Orthorhombic Fe6GaAl5 from first principles

The starting structure is a calculated one from the Alexandria database (agm006136562).

How was it computed?
Structure relaxed by PBEsol in the program VASP. Relaxed separately: BEEF-vdW (VASP).

Computing times, on virtual CPUs of a shared Intel Xeon server
Method | k-points | One run
PBEsol (VASP) | 8×8×6 | 2.8 min on 8 CPUs
BEEF-vdW (VASP) | 8×8×6 | 5 min on 16 CPUs
One run is the wall time to compute the 12-atom cell from scratch, at fixed geometry with those k-points, plus any analysis of its bands, orbitals and charges, which differs between methods.

BEEF-vdW is a GGA with nonlocal correlation for dispersion forces, fitted with surface chemistry in mind. The density of states is a broadened average over interpolated bands, and can be 20% or more from the value at the Fermi level itself. The spins were started parallel.

Where are the atoms?
The crystal is orthorhombic (Cmmm). Its primitive cell in POSCAR format:
Fe6GaAl5
1.0
2.0118 -6.0368 0
2.0118 6.0368 0
0 0 5.6989
Al Fe Ga
5 6 1
Direct
0.5 0.5 0.5
0.8306 0.1694 0
0.1694 0.8306 0
0.8327 0.1673 0.5
0.1673 0.8327 0.5
0 0 0.2469
0 0 0.7531
0.665 0.335 0.2499
0.335 0.665 0.7501
0.335 0.665 0.2499
0.665 0.335 0.7501
0.5 0.5 0

What does the calculation predict?
Property | Method and value
Formation energy (eV/atom) | PBEsol gives −0.331, BEEF-vdW gives −0.279
Spin moment per atom (μB) | PBEsol gives 0.34, BEEF-vdW gives 0.36
Volume per atom (Å³) | PBEsol gives 11.54, BEEF-vdW gives 11.96
Density of states within 0.4 eV of E_F (states/eV per atom) | PBEsol gives 1.13, BEEF-vdW gives 1.14

It has no band gap in PBEsol, and the states at the Fermi level are mainly Fe d. r2SCAN in the program GPAW has no result, as it didn't converge within the allowed steps.